Relaxed structures: HfWO4

A uniaxial stress strained HfWO4 along [010]. Positive strain is tensile. Indices refer to the conventional cell of the ordered crystal (P21/c). On the tetragonal axes of the simpler crystal in which Hf and W aren't told apart, [010] is of the type <100>. The atoms and the rest of the lattice relaxed, so that the only stress is the imposed one.

HfWO4 (P21/c), relaxed in LDA (VASP):
{"group": "P2_1/c", "cell": {"a": 5.662, "b": 4.805, "c": 5.696, "beta": 116.33}, "sites": [["Hf", "2a", 0, 0, 0], ["O", "4e", 0.1563, 0.7003, 0.8584], ["O", "4e", 0.3669, 0.2131, 0.1624], ["W", "2d", 0.5, 0, 0.5]]}

HfWO4 (P21/c), -1% uniaxial strain along [010], relaxed in LDA (VASP):
{"group": "P2_1/c", "cell": {"a": 5.686, "b": 4.758, "c": 5.728, "beta": 116.53}, "sites": [["Hf", "2a", 0, 0, 0], ["O", "4e", 0.1578, 0.7034, 0.8563], ["O", "4e", 0.3657, 0.2151, 0.1637], ["W", "2d", 0.5, 0, 0.5]]}

HfWO4 (P21/c), -0.5% uniaxial strain along [010], relaxed in LDA (VASP):
{"group": "P2_1/c", "cell": {"a": 5.673, "b": 4.782, "c": 5.713, "beta": 116.42}, "sites": [["Hf", "2a", 0, 0, 0], ["O", "4e", 0.1569, 0.7018, 0.8573], ["O", "4e", 0.3664, 0.2139, 0.163], ["W", "2d", 0.5, 0, 0.5]]}

HfWO4 (P21/c), +0.5% uniaxial strain along [010], relaxed in LDA (VASP):
{"group": "P2_1/c", "cell": {"a": 5.645, "b": 4.83, "c": 5.682, "beta": 116.22}, "sites": [["Hf", "2a", 0, 0, 0], ["O", "4e", 0.1553, 0.6988, 0.8593], ["O", "4e", 0.3679, 0.2118, 0.1617], ["W", "2d", 0.5, 0, 0.5]]}

HfWO4 (P21/c), +1% uniaxial strain along [010], relaxed in LDA (VASP):
{"group": "P2_1/c", "cell": {"a": 5.631, "b": 4.854, "c": 5.666, "beta": 116.11}, "sites": [["Hf", "2a", 0, 0, 0], ["O", "4e", 0.1545, 0.6975, 0.8603], ["O", "4e", 0.3685, 0.2109, 0.1611], ["W", "2d", 0.5, 0, 0.5]]}

HfWO4 (P21/c), +1% uniaxial strain along [010], other dimensions held, relaxed in LDA (VASP):
{"group": "P2_1/c", "cell": {"a": 5.66, "b": 4.854, "c": 5.697, "beta": 116.33}, "sites": [["Hf", "2a", 0, 0, 0], ["O", "4e", 0.1553, 0.6985, 0.8596], ["O", "4e", 0.368, 0.2117, 0.1615], ["W", "2d", 0.5, 0, 0.5]]}
